Relaxed structures: RbLiSnCl6

Biaxial strain was applied to RbLiSnCl6 in the (0001) plane. Positive strain is tensile. The atoms and the rest of the lattice relaxed, so that the only stress is the imposed one.

RbLiSnCl6 (P312), relaxed in OFR2 (VASP):
{"group": "P312", "cell": {"a": 6.441, "c": 7.245}, "sites": [["Cl", "6l", 0.3709, 0.0097, 0.6946], ["Li", "1d", "1/3", "2/3", 0.5], ["Rb", "1a", 0, 0, 0], ["Sn", "1f", "2/3", "1/3", 0.5]]}

RbLiSnCl6 (P312), -1.6% biaxial strain in the (0001) plane, relaxed in HSE06 (our DFT code):
{"group": "P312", "cell": {"a": 6.482, "c": 7.469}, "sites": [["Cl", "6l", 0.3728, 0.0134, 0.6892], ["Li", "1d", "1/3", "2/3", 0.5], ["Rb", "1a", 0, 0, 0], ["Sn", "1f", "2/3", "1/3", 0.5]]}

RbLiSnCl6 (P312), -1.6% biaxial strain in the (0001) plane, relaxed in PBEsol (our DFT code):
{"group": "P312", "cell": {"a": 6.387, "c": 7.408}, "sites": [["Cl", "6l", 0.3674, 0.0083, 0.6911], ["Li", "1d", "1/3", "2/3", 0.5], ["Rb", "1a", 0, 0, 0], ["Sn", "1f", "2/3", "1/3", 0.5]]}

RbLiSnCl6 (P312), -1.6% biaxial strain in the (0001) plane, relaxed in r2SCAN (our DFT code):
{"group": "P312", "cell": {"a": 6.423, "c": 7.477}, "sites": [["Cl", "6l", 0.3678, 0.0109, 0.6895], ["Li", "1d", "1/3", "2/3", 0.5], ["Rb", "1a", 0, 0, 0], ["Sn", "1f", "2/3", "1/3", 0.5]]}

RbLiSnCl6 (P312), -1.6% biaxial strain in the (0001) plane, relaxed in OFR2 (VASP):
{"group": "P312", "cell": {"a": 6.323, "c": 7.409}, "sites": [["Cl", "6l", 0.364, 0.0069, 0.6909], ["Li", "1d", "1/3", "2/3", 0.5], ["Rb", "1a", 0, 0, 0], ["Sn", "1f", "2/3", "1/3", 0.5]]}

RbLiSnCl6 (P312), -0.8% biaxial strain in the (0001) plane, relaxed in HSE06 (our DFT code):
{"group": "P312", "cell": {"a": 6.534, "c": 7.411}, "sites": [["Cl", "6l", 0.3753, 0.0148, 0.6903], ["Li", "1d", "1/3", "2/3", 0.5], ["Rb", "1a", 0, 0, 0], ["Sn", "1f", "2/3", "1/3", 0.5]]}

RbLiSnCl6 (P312), -0.8% biaxial strain in the (0001) plane, relaxed in PBEsol (our DFT code):
{"group": "P312", "cell": {"a": 6.439, "c": 7.347}, "sites": [["Cl", "6l", 0.3702, 0.0096, 0.6923], ["Li", "1d", "1/3", "2/3", 0.5], ["Rb", "1a", 0, 0, 0], ["Sn", "1f", "2/3", "1/3", 0.5]]}

RbLiSnCl6 (P312), -0.8% biaxial strain in the (0001) plane, relaxed in r2SCAN (our DFT code):
{"group": "P312", "cell": {"a": 6.475, "c": 7.415}, "sites": [["Cl", "6l", 0.3705, 0.0122, 0.6907], ["Li", "1d", "1/3", "2/3", 0.5], ["Rb", "1a", 0, 0, 0], ["Sn", "1f", "2/3", "1/3", 0.5]]}

RbLiSnCl6 (P312), +0.8% biaxial strain in the (0001) plane, relaxed in HSE06 (our DFT code):
{"group": "P312", "cell": {"a": 6.64, "c": 7.297}, "sites": [["Cl", "6l", 0.38, 0.0178, 0.6926], ["Li", "1d", "1/3", "2/3", 0.5], ["Rb", "1a", 0, 0, 0], ["Sn", "1f", "2/3", "1/3", 0.5]]}

RbLiSnCl6 (P312), +0.8% biaxial strain in the (0001) plane, relaxed in PBEsol (our DFT code):
{"group": "P312", "cell": {"a": 6.543, "c": 7.231}, "sites": [["Cl", "6l", 0.3754, 0.0124, 0.6947], ["Li", "1d", "1/3", "2/3", 0.5], ["Rb", "1a", 0, 0, 0], ["Sn", "1f", "2/3", "1/3", 0.5]]}

RbLiSnCl6 (P312), +0.8% biaxial strain in the (0001) plane, relaxed in r2SCAN (our DFT code):
{"group": "P312", "cell": {"a": 6.58, "c": 7.288}, "sites": [["Cl", "6l", 0.3756, 0.015, 0.6934], ["Li", "1d", "1/3", "2/3", 0.5], ["Rb", "1a", 0, 0, 0], ["Sn", "1f", "2/3", "1/3", 0.5]]}

RbLiSnCl6 (P312), +1.6% biaxial strain in the (0001) plane, relaxed in HSE06 (our DFT code):
{"group": "P312", "cell": {"a": 6.692, "c": 7.24}, "sites": [["Cl", "6l", 0.3822, 0.0193, 0.6938], ["Li", "1d", "1/3", "2/3", 0.5], ["Rb", "1a", 0, 0, 0], ["Sn", "1f", "2/3", "1/3", 0.5]]}

RbLiSnCl6 (P312), +1.6% biaxial strain in the (0001) plane, relaxed in PBEsol (our DFT code):
{"group": "P312", "cell": {"a": 6.595, "c": 7.162}, "sites": [["Cl", "6l", 0.378, 0.0138, 0.6964], ["Li", "1d", "1/3", "2/3", 0.5], ["Rb", "1a", 0, 0, 0], ["Sn", "1f", "2/3", "1/3", 0.5]]}

RbLiSnCl6 (P312), +1.6% biaxial strain in the (0001) plane, relaxed in r2SCAN (our DFT code):
{"group": "P312", "cell": {"a": 6.632, "c": 7.223}, "sites": [["Cl", "6l", 0.3781, 0.0164, 0.6949], ["Li", "1d", "1/3", "2/3", 0.5], ["Rb", "1a", 0, 0, 0], ["Sn", "1f", "2/3", "1/3", 0.5]]}

RbLiSnCl6 (P312), +1.6% biaxial strain in the (0001) plane, relaxed in OFR2 (VASP):
{"group": "P312", "cell": {"a": 6.529, "c": 7.16}, "sites": [["Cl", "6l", 0.3745, 0.012, 0.6961], ["Li", "1d", "1/3", "2/3", 0.5], ["Rb", "1a", 0, 0, 0], ["Sn", "1f", "2/3", "1/3", 0.5]]}

RbLiSnCl6 (P312), +1.6% biaxial strain in the (0001) plane, other dimensions held, relaxed in HSE06 (our DFT code):
{"group": "P312", "cell": {"a": 6.692, "c": 7.353}, "sites": [["Cl", "6l", 0.3814, 0.0198, 0.6909], ["Li", "1d", "1/3", "2/3", 0.5], ["Rb", "1a", 0, 0, 0], ["Sn", "1f", "2/3", "1/3", 0.5]]}

RbLiSnCl6 (P312), +1.6% biaxial strain in the (0001) plane, other dimensions held, relaxed in PBEsol (our DFT code):
{"group": "P312", "cell": {"a": 6.595, "c": 7.285}, "sites": [["Cl", "6l", 0.3768, 0.0143, 0.6931], ["Li", "1d", "1/3", "2/3", 0.5], ["Rb", "1a", 0, 0, 0], ["Sn", "1f", "2/3", "1/3", 0.5]]}

RbLiSnCl6 (P312), +1.6% biaxial strain in the (0001) plane, other dimensions held, relaxed in r2SCAN (our DFT code):
{"group": "P312", "cell": {"a": 6.632, "c": 7.352}, "sites": [["Cl", "6l", 0.3769, 0.017, 0.6915], ["Li", "1d", "1/3", "2/3", 0.5], ["Rb", "1a", 0, 0, 0], ["Sn", "1f", "2/3", "1/3", 0.5]]}

RbLiSnCl6 (P312), +1.6% biaxial strain in the (0001) plane, other dimensions held, relaxed in OFR2 (VASP):
{"group": "P312", "cell": {"a": 6.529, "c": 7.268}, "sites": [["Cl", "6l", 0.3735, 0.0124, 0.6933], ["Li", "1d", "1/3", "2/3", 0.5], ["Rb", "1a", 0, 0, 0], ["Sn", "1f", "2/3", "1/3", 0.5]]}
